Relaxed structures: RuCuAl

A uniaxial stress strained RuCuAl along [001]. Positive strain is tensile. The atoms and the rest of the lattice relaxed, so that the only stress is the imposed one.

RuCuAl (Imma), spin-polarized, relaxed in r2SCAN (VASP):
{"group": "Imma", "cell": {"a": 4.645, "b": 5.017, "c": 6.647}, "sites": [["Al", "4b", 0, 0, 0.5], ["Cu", "4d", 0.25, 0.25, 0.75], ["Ru", "4e", 0, 0.25, 0.123]]}

RuCuAl (Imma), -0.5% uniaxial strain along [001], spin-polarized, relaxed in r2SCAN (VASP):
{"group": "Imma", "cell": {"a": 4.652, "b": 5.022, "c": 6.615}, "sites": [["Al", "4b", 0, 0, 0.5], ["Cu", "4d", 0.25, 0.25, 0.75], ["Ru", "4e", 0, 0.25, 0.1231]]}

RuCuAl (Imma), -0.5% uniaxial strain along [001], spin-polarized, relaxed in PBEsol (GPAW):
{"group": "Imma", "cell": {"a": 4.638, "b": 5.006, "c": 6.598}, "sites": [["Al", "4b", 0, 0, 0.5], ["Cu", "4d", 0.25, 0.25, 0.75], ["Ru", "4e", 0, 0.25, 0.1189]]}

RuCuAl (Imma), +0.5% uniaxial strain along [001], spin-polarized, relaxed in r2SCAN (VASP):
{"group": "Imma", "cell": {"a": 4.637, "b": 5.011, "c": 6.681}, "sites": [["Al", "4b", 0, 0, 0.5], ["Cu", "4d", 0.25, 0.25, 0.75], ["Ru", "4e", 0, 0.25, 0.1229]]}

RuCuAl (Imma), +0.5% uniaxial strain along [001], spin-polarized, relaxed in PBEsol (GPAW):
{"group": "Imma", "cell": {"a": 4.623, "b": 4.994, "c": 6.664}, "sites": [["Al", "4b", 0, 0, 0.5], ["Cu", "4d", 0.25, 0.25, 0.75], ["Ru", "4e", 0, 0.25, 0.1183]]}

RuCuAl (Imma), +1% uniaxial strain along [001], spin-polarized, relaxed in r2SCAN (VASP):
{"group": "Imma", "cell": {"a": 4.629, "b": 5.006, "c": 6.714}, "sites": [["Al", "4b", 0, 0, 0.5], ["Cu", "4d", 0.25, 0.25, 0.75], ["Ru", "4e", 0, 0.25, 0.1228]]}

RuCuAl (Imma), +1% uniaxial strain along [001], spin-polarized, relaxed in PBEsol (GPAW):
{"group": "Imma", "cell": {"a": 4.616, "b": 4.988, "c": 6.698}, "sites": [["Al", "4b", 0, 0, 0.5], ["Cu", "4d", 0.25, 0.25, 0.75], ["Ru", "4e", 0, 0.25, 0.118]]}

RuCuAl (Imma), +1% uniaxial strain along [001], other dimensions held, spin-polarized, relaxed in r2SCAN (VASP):
{"group": "Imma", "cell": {"a": 4.644, "b": 5.018, "c": 6.714}, "sites": [["Al", "4b", 0, 0, 0.5], ["Cu", "4d", 0.25, 0.25, 0.75], ["Ru", "4e", 0, 0.25, 0.123]]}

RuCuAl (Imma), +1% uniaxial strain along [001], other dimensions held, spin-polarized, relaxed in PBEsol (GPAW):
{"group": "Imma", "cell": {"a": 4.631, "b": 5.0, "c": 6.698}, "sites": [["Al", "4b", 0, 0, 0.5], ["Cu", "4d", 0.25, 0.25, 0.75], ["Ru", "4e", 0, 0.25, 0.1181]]}
